Orthorhombic LiLa4NiO8 from first principles

The starting structure is Materials Project mp-19445.

Method
VASP relaxed the atoms and the lattice in PBE+U, with PBE PAW potentials (Li_sv, O, Ni_pv, La), a 520 eV cutoff, Gaussian smearing of 0.05 eV, U = 6.2 eV on Ni d and 5×5×4 k-points along the computed cell's own vectors. r2SCAN was run once at that geometry, with no U, from the same starting spins. The spins are collinear and spin–orbit coupling is left out, so no moment has an orbital part. An atom's moment is the part within a sphere round it, so the atoms' moments needn't add up to the cell's. In a test, such moments on V to Ni lay typically 0.2 to 0.4 μB from measured ordered moments. In a test, a search of spin orders like the one below ended with antiparallel spins for three in four known antiferromagnets, and with parallel ones for seven in eight ferromagnets.

Computing times, on virtual CPUs of a shared server
Method | k-points | Work | Runs | Total CPU time
PBE+U (VASP) | 5×5×4 | 1 cell of 14 atoms, relaxed | 12 | 11 h
r2SCAN (VASP) | 5×5×4 | 1 cell of 14 atoms, fixed geometry | 1 | 33 min
A total includes any relaxation, mostly from another method's geometry, and further runs for band edges, spin states, other properties or references, whose cells and meshes can differ.

The PBE+U formation energy is against the pure elements, each relaxed by the same method but with no U on Ni. It includes the fitted corrections of Wang et al. (2021) that the Materials Project uses: −0.687 eV for each O and −2.541 eV for each Ni. In a test on known compounds, such values lay typically 0.05 eV per atom from measured enthalpies, and over 0.18 in one case of ten. It doesn't show whether the crystal is stable against other compounds.

Structure
The crystal is orthorhombic (Cmmm). Its 14-atom cell in JSON:
{"lattice_angstrom": [[2.6707, -6.4406, 0.0], [2.6707, 6.4406, 0.0], [0.0, 0.0, 5.3464]], "species": ["Li", "O", "O", "O", "O", "O", "O", "O", "O", "Ni", "La", "La", "La", "La"], "fractional": [[0.5, 0.5, 0.0], [0.8232, 0.1768, 0.5], [0.6805, 0.3195, 0.0], [0.3195, 0.6805, 0.0], [0.1768, 0.8232, 0.5], [0.7541, 0.7541, 0.2562], [0.2459, 0.2459, 0.7438], [0.2459, 0.2459, 0.2562], [0.7541, 0.7541, 0.7438], [0.0, 0.0, 0.5], [0.6367, 0.3633, 0.5], [0.3633, 0.6367, 0.5], [0.8624, 0.1376, 0.0], [0.1376, 0.8624, 0.0]]}

Spin moments in μB, in the same order of atoms:
PBE+U: 0.00 0.06 0.00 0.00 0.06 −0.04 −0.04 −0.04 −0.04 1.02 0.01 0.01 0.00 0.00
r2SCAN: 0.00 0.10 0.00 0.00 0.10 −0.02 −0.02 −0.02 −0.02 0.84 0.01 0.01 0.00 0.00

Results
Net spin moment of the 14-atom cell: PBE+U gives 1.00 μB, r2SCAN gives 1.00 μB
Formation energy: PBE+U gives −3.199 eV/atom
Volume: PBE+U gives 13.14 Å³ per atom

In PBE+U the state given has parallel spins, and a gap at the computed k-points. Its spins started with sizes of 1 μB on Ni. The crystal was first relaxed from a start with parallel spins, and two other patterns of signs were then tried at that geometry. The first state is the one given. The nearest other had antiparallel spins that cancel, and lay within 1 meV per atom of Ni of it, above or below. So small a difference leaves the true order open. The relaxation kept the symmetry of the atoms and their starting spins. Any distortions of under 0.02 Å were then averaged out.